Relaxed structures: InGa2AsSb2

In InGa2AsSb2, one Ga atom in 8 (next to 3 As and 1 Sb) was replaced by Sn or Pb. All runs used one cell of 24 atoms, in which the atoms and the lattice relaxed.

Sn substituting for Ga (next to 3 As and 1 Sb) in InGa2AsSb2 (P3m1), 1 in 8, relaxed in PBEsol (VASP):
{"group": "P3m1", "cell": {"a": 8.741, "c": 10.641}, "sites": [["As", "1c", "2/3", "1/3", 0.7368], ["As", "3d", 0.1761, 0.3523, 0.7408], ["Ga", "1b", "1/3", "2/3", 0.3424], ["Ga", "3d", 0.3374, 0.1687, 0.3376], ["Ga", "3d", 0.5014, 0.0028, 0.6724], ["In", "1c", "2/3", "1/3", 0.9837], ["In", "3d", 0.1679, 0.3357, 0.9889], ["Sb", "1a", 0, 0, 0.4113], ["Sb", "1b", "1/3", "2/3", 0.0949], ["Sb", "3d", 0.0001, 0.5001, 0.4221], ["Sb", "3d", 0.3346, 0.1673, 0.0889], ["Sn", "1a", 0, 0, 0.6788]]}

Pb substituting for Ga (next to 3 As and 1 Sb) in InGa2AsSb2 (P3m1), 1 in 8, relaxed in PBEsol (VASP):
{"group": "P3m1", "cell": {"a": 8.756, "c": 10.661}, "sites": [["As", "1c", "2/3", "1/3", 0.7353], ["As", "3d", 0.1815, 0.363, 0.7435], ["Ga", "1b", "1/3", "2/3", 0.3461], ["Ga", "3d", 0.3364, 0.1682, 0.3354], ["Ga", "3d", 0.5002, 0.0005, 0.6715], ["In", "1c", "2/3", "1/3", 0.9815], ["In", "3d", 0.1695, 0.339, 0.9903], ["Pb", "1a", 0, 0, 0.6822], ["Sb", "1a", 0, 0, 0.4073], ["Sb", "1b", "1/3", "2/3", 0.1002], ["Sb", "3d", 0.3354, 0.1677, 0.0869], ["Sb", "3d", 0.5005, 0.001, 0.4216]]}
